La3InSi (Pm-3m)

La3InSi was modelled from La3InC (Pm-3m) by replacing C by Si.

Method
VASP relaxed the cell in PBE, with PBE PAW potentials (Si, In_d, La), a 520 eV cutoff, Gaussian smearing of 0.1 eV. A copy was also relaxed with the machine-learned potential PET-OMat-S.

Computing times, on virtual CPUs of a shared server
Method | k-points | One run
PBE (VASP) | 7×7×7 | 94 s on 1 CPU
PET-OMat-S | n/a | under 1 s on 1 CPU
One run is the wall time to compute the 5-atom cell from scratch, at fixed geometry with those k-points, plus any analysis of its bands, orbitals and charges, which differs between methods.

A machine-learned potential finds that this structure, once disturbed, distorts and gains at least 238 meV per atom. The density of states is a broadened average over interpolated bands, and can be 20% or more from the value at the Fermi level itself.

Structure
Cubic, Pm-3m (No. 221), with a = 5.698 Å
Si 1b (1/2, 1/2, 1/2)
In 1a (0, 0, 0)
La 3c (0, 1/2, 1/2)

Stability
At 0 K, PET-OMat-S finds it unstable, with imaginary vibration in a supercell of 40 atoms (down to 45i cm⁻¹).

Properties
Property | Method and value
Formation energy (eV/atom) | PBE gives −0.259, PET-OMat-S gives −0.261
Volume per atom (Å³) | PBE gives 37.00, PET-OMat-S gives 37.17
Bulk modulus (GPa) | PBE gives 37, PET-OMat-S gives 33
Density of states at E_F (states/eV per atom) | PBE gives 1.12
Shear modulus (GPa) | PBE gives 21, PET-OMat-S gives 24
Debye temperature from elasticity (K) | PBE gives 203, PET-OMat-S gives 216
Highest phonon at Γ (cm⁻¹) | PBE gives 271, PET-OMat-S gives 270

It has no band gap in PBE. PBE in the program GPAW has no result, as it didn't converge within the allowed steps.